Crystal record: LaHBr2 (R3m)

This crystal was built from LaHCl2 (R3m) by replacing Cl by Br.

How was it computed?
HSE06+D3: hybrid DFT (VASP), gave the structure
r2SCAN+D3(BJ): meta-GGA DFT (our DFT code), relaxed for itself
RPA@r2SCAN: random-phase approximation (VASP), at the HSE06+D3 geometry

Computing times, on virtual CPUs of a shared AMD EPYC server
Method | k-points | One run
HSE06+D3 (VASP) | 4×4×4 | not given
r2SCAN+D3(BJ) (our DFT code) | 9×9×9 | 43 s on 1 CPU
SCAN (VASP) | 9×9×9 | not given
TASK (GPAW) | 9×9×9 | not given
M08-SO (VASP) | 5×5×5 | not given
RPA@r2SCAN (VASP) | n/a | not given
HSE06+BSE (VASP) | 7×7×7 | not given
One run is the wall time to compute the 4-atom cell from scratch, at fixed geometry with those k-points, plus any analysis of its bands, orbitals and charges, which differs between methods. Semilocal runs correct the energies, forces and stresses of HSE06+D3 (VASP) for a coarse k-mesh, and a single run's time leaves them out. The time of a method with +BSE in its name includes its semilocal bands and screening, but not the run whose gap it borrows. The RPA's time for a cell covers about twenty starts of its program, on the primitive cell and several k-meshes, which count as one run.

The formation energy's elemental references include the Br2 molecule. The RPA's numerical error is about 5 meV per atom in a crystal with a clear gap and 15 in one without, or at times three times that, so it doesn't resolve smaller differences. HSE06+D3 (VASP): In tests on layered crystals, this functional mostly had a layer's own lattice within 1%, but put the layers 2 to 3% too far apart. The HSE06+D3 k-mesh is coarse, which can put its gap about 0.05 eV off.

Where are the atoms?
The crystal is trigonal (R3m). Its primitive cell in POSCAR format:
LaHBr2
1.0
-2.048 3.5472 0
-2.048 -3.5472 0
2.048 1.1824 7.164
H Br La
1 2 1
Direct
0.6667 0.3333 0
0.4234 0.8468 0.2703
0.2432 0.4865 0.7297
0 0 0

What does the calculation predict?
Property | Method and value
Band gap (eV) | HSE06+D3 gives 5.00, r2SCAN+D3(BJ) gives 4.21
Formation energy (eV/atom) | r2SCAN+D3(BJ) gives −1.988, RPA@r2SCAN gives −1.839
Volume per atom (Å³) | HSE06+D3 gives 26.02, r2SCAN+D3(BJ) gives 25.55
Harmonic-mean electron mass (m_e) | r2SCAN+D3(BJ) gives 1.929

TASK in the program GPAW disagrees on the harmonic-mean electron mass, giving 4.811 m_e. M08-SO typically makes a semiconductor's gap 1.7 eV too wide. The hybrid M08-SO in the program VASP disagrees on the band gap, giving 7.09 eV.

What is known of its stability?
At 0 K, HSE06+D3 finds no imaginary vibration at the zone centre.